Relaxed structures from a DFT study of interstitial F in CeO2 (Fm-3m)

They can include metastable forms and reference structures, such as a clean host or a free molecule. Learned potentials proposed many of the starting structures, and made any amorphous part.

A periodic cell (Ce20FO40, charge +2, net moment 1 μB), relaxed in DD-RSH-CAM:
61
Lattice="-2.7188 5.4377 8.1565 8.1565 5.4377 2.7188 -8.1565 5.4377 -2.7188" pbc="T T T"
O -6.774 6.741 -1.312
O -4.018 6.718 -1.287
F -4.01 3.977 -1.242
Ce -2.694 8.154 0.05
Ce -5.496 5.436 0.088
Ce -0.005 5.357 0.092
Ce 0 10.846 0.056
Ce -2.658 2.612 0.153
O -1.35 4 1.428
O 4.076 4.026 1.423
O -4.073 4.071 1.378
O -1.379 6.747 1.403
O 1.336 6.719 1.427
O -6.758 6.754 1.393
O -4.101 6.787 1.434
O 4.041 6.754 1.434
O -4.039 9.475 1.414
O -1.335 9.489 1.413
O 1.368 4.026 1.458
O 1.376 9.431 1.471
Ce -5.35 8.063 2.723
Ce 0.031 2.694 2.803
Ce -2.723 5.407 2.754
Ce 2.736 5.37 2.81
Ce -0.016 8.155 2.769
Ce -2.697 10.84 2.791
O -1.333 4.118 4.115
O -4.07 6.773 4.139
O -1.363 6.808 4.119
O 1.344 6.781 4.113
O -9.586 9.415 4.116
O -4.157 9.516 4.128
O -1.396 9.516 4.146
O 1.39 4.044 4.21
O 6.818 6.749 4.158
O 4.102 6.764 4.163
O 1.345 9.507 4.162
O -4.006 12.223 4.165
O -1.319 12.252 4.163
O -6.869 9.586 4.294
O -7.838 10.282 4.92
Ce -0.043 5.541 5.371
Ce -2.738 8.152 5.52
Ce 2.72 8.175 5.49
Ce -0.002 10.848 5.517
Ce -5.252 11.024 5.528
Ce -2.689 13.612 5.461
O -1.381 6.787 6.807
O 1.46 6.898 6.822
O 4.092 9.492 6.837
O -4.027 12.259 6.844
O 1.352 12.284 6.843
O -4.087 6.798 6.898
O -4.082 9.542 6.864
O -1.355 9.468 6.88
O 1.359 9.566 6.874
O -1.348 12.156 6.902
Ce 0.024 8.129 8.207
Ce 2.716 10.856 8.217
Ce -0.117 13.371 8.267
O 4.062 9.531 9.566
